YCuAu2 (P4/mmm)

YCuAu2 was built from YRhAu2 (P4/mmm) by replacing Rh by Cu.

How was it computed?
Structure relaxed by r2SCAN in our DFT code. Also run on that structure: all-electron WC+SOC (FLEUR). Relaxed separately: the hybrid HSE06 (our DFT code) and PBEsol (our DFT code).

Computing times, on virtual CPUs of a shared AMD EPYC server
Method | k-points | One run
r2SCAN (our DFT code) | 10×10×9 | 44 s on 1 CPU
r2SCAN (VASP) | 10×10×9 | not given
PBEsol (our DFT code) | 10×10×9 | 28 s on 1 CPU
WC+SOC (FLEUR) | 10×10×9 | not given
TM (VASP) | 10×10×9 | not given
HSE06 (our DFT code) | 8×8×7 | 38 s on 4 CPUs
One run is the wall time to compute the 4-atom cell from scratch, at fixed geometry with those k-points, plus any analysis of its bands, orbitals and charges, which differs between methods.

A machine-learned potential finds that this structure, once disturbed, distorts and gains at least 101 meV per atom. HSE06 tends to make a metal's bands too wide and its moments too large, so a GGA is often nearer to measurement. The density of states is a broadened average over interpolated bands, and can be 20% or more from the value at the Fermi level itself.

Where are the atoms?
The crystal is tetragonal (P4/mmm). Its primitive cell in JSON:
{"lattice_angstrom": [[4.3539, 0.0, 0.0], [0.0, 4.3539, 0.0], [0.0, 0.0, 4.0217]], "species": ["Y", "Cu", "Au", "Au"], "fractional": [[0.0, 0.0, 0.0], [0.5, 0.5, 0.0], [0.0, 0.5, 0.5], [0.5, 0.0, 0.5]]}

What is known of its stability?
At 0 K, PBEsol finds no imaginary vibration at the zone centre, though the machine-learned potential PET-OMAD-S finds it unstable, with imaginary vibration in a supercell of 32 atoms (down to 45i cm⁻¹).

What does the calculation predict?
Property | r2SCAN | HSE06 | PBEsol | WC+SOC
Formation energy (eV/atom) | −0.400 | −0.389 | −0.370 | n/a
Volume per atom (Å³) | 19.06 | 19.42 | 18.46 | n/a
Bulk modulus (GPa) | n/a | 92 | 110 | n/a
Density of states at E_F (states/eV per atom) | 0.53 | 0.47 | 0.58 | 0.57
Shear modulus (GPa) | n/a | n/a | 22 | n/a
Debye temperature from elasticity (K) | n/a | n/a | 170 | n/a

It has no band gap in r2SCAN. It has none in HSE06 either.